Relaxed structures: MoReS3Se

Shear strain was applied to MoReS3Se between [001] and [100]. The strain is the decrease of the right angle between them, in hundredths of a radian. Indices refer to the conventional cell of the ordered crystal (Pmm2). Only the atoms relaxed in the strained cells.

MoReS3Se (Pmm2), relaxed in PBE+D3(BJ) (VASP):
{"group": "Pmm2", "cell": {"a": 3.14, "b": 12.226, "c": 5.5}, "sites": [["Mo", "1a", 0, 0, 0.8579], ["Mo", "1b", 0, 0.5, 0.182], ["Re", "1c", 0.5, 0, 0.3195], ["Re", "1d", 0.5, 0.5, 0.6413], ["S", "2g", 0, 0.133, 0.1755], ["S", "2g", 0, 0.3772, 0.8305], ["S", "2h", 0.5, 0.3666, 0.3278], ["Se", "2h", 0.5, 0.1375, 0.6658]]}

MoReS3Se (Pmm2), +1.2% shear strain between [001] and [100], relaxed in PBE+D3(BJ) (VASP):
{"group": "Pm", "cell": {"a": 3.141, "b": 12.226, "c": 5.5, "beta": 90.69}, "sites": [["Mo", "1a", 0.0012, 0, 0.142], ["Mo", "1b", 0.0007, 0.5, 0.8183], ["Re", "1a", 0.4998, 0, 0.6803], ["Re", "1b", 0.4986, 0.5, 0.3587], ["S", "2c", 0.0017, 0.133, 0.8244], ["S", "2c", 0.499, 0.3667, 0.6723], ["S", "2c", 0.9967, 0.3772, 0.1696], ["Se", "2c", 0.5025, 0.1376, 0.334]]}

MoReS3Se (Pmm2), +2.4% shear strain between [001] and [100], relaxed in PBE+D3(BJ) (VASP):
{"group": "Pm", "cell": {"a": 3.141, "b": 12.226, "c": 5.5, "beta": 91.38}, "sites": [["Mo", "1a", 0.0023, 0, 0.1422], ["Mo", "1b", 0.0017, 0.5, 0.8184], ["Re", "1a", 0.4994, 0, 0.6802], ["Re", "1b", 0.4971, 0.5, 0.3586], ["S", "2c", 0.0033, 0.1329, 0.8245], ["S", "2c", 0.4983, 0.3667, 0.6722], ["S", "2c", 0.9932, 0.3772, 0.1696], ["Se", "2c", 0.505, 0.1376, 0.3341]]}

MoReS3Se (Pmm2), +3.6% shear strain between [001] and [100], relaxed in PBE+D3(BJ) (VASP):
{"group": "Pm", "cell": {"a": 3.141, "b": 12.226, "c": 5.501, "beta": 92.06}, "sites": [["Mo", "1a", 0.0032, 0, 0.1426], ["Mo", "1b", 0.0032, 0.5, 0.8184], ["Re", "1a", 0.4987, 0, 0.68], ["Re", "1b", 0.4957, 0.5, 0.3584], ["S", "2c", 0.0046, 0.1328, 0.8247], ["S", "2c", 0.498, 0.3667, 0.672], ["S", "2c", 0.9898, 0.3772, 0.1694], ["Se", "2c", 0.5072, 0.1377, 0.3342]]}
